Computed properties of Al2W2O7 (C2/m)

This crystal was modelled from Ga2Hf2O7 (C2/m; itself made from Y2Hf2O7 by substitution) by replacing Ga by Al, then replacing Hf by W.

Our DFT code relaxed the cell in r2SCAN, with our DFT code's soft PAW datasets, plane waves to 500 eV, Gaussian smearing of 0.1 eV. A copy was also relaxed with PBEsol (our DFT code) and the machine-learned potential MACE-MPA-0.

Computing times, on virtual CPUs of a shared AMD EPYC server
Method | k-points | One run
r2SCAN (our DFT code) | 7×7×7 | 60 s on 1 CPU
r2SCAN (VASP) | 7×7×7 | not given
PBEsol (our DFT code) | 7×7×7 | 42 s on 1 CPU
SCAN (VASP) | 7×7×7 | not given
TASK (VASP) | 7×7×7 | not given
HSE06 (VASP) | 4×4×4 | not given
MACE-MPA-0 | n/a | under 1 s on 1 CPU
One run is the wall time to compute the 11-atom cell from scratch, at fixed geometry with those k-points, plus any analysis of its bands, orbitals and charges, which differs between methods.

A machine-learned potential finds that this structure, once disturbed, distorts and gains at least 186 meV per atom. The density of states is a broadened average over interpolated bands, and can be 20% or more from the value at the Fermi level itself.

The crystal is monoclinic (C2/m). Its primitive cell in fractional coordinates:
a, b, c = 4.989, 4.989, 5.029 Å; α, β, γ = 99.51°, 99.51°, 90.74°
O 0.5572 0.0382 0.7488
O 0.0382 0.5572 0.7488
O 0.4581 0.4581 0.2272
O 0 0 0.5
O 0.5419 0.5419 0.7728
O 0.9618 0.4428 0.2512
O 0.4428 0.9618 0.2512
Al 0.309 0.691 0
Al 0.691 0.309 0
W 0.7353 0.7353 0.509
W 0.2647 0.2647 0.491

Method | Formation energy (eV/atom) | Volume per atom (Å³) | Density of states within 0.4 eV of E_F (states/eV per atom) | Highest phonon at Γ (cm⁻¹)
r2SCAN | −2.135 | 11.06 | 0.25 | n/a
PBEsol | −2.014 | 10.78 | 0.23 | 829
MACE-MPA-0 | n/a | 11.98 | n/a | 790

It has no band gap in r2SCAN, and the states at the Fermi level are mainly W d.

At 0 K, PBEsol finds it unstable, with imaginary vibration at the zone centre (down to 178i cm⁻¹).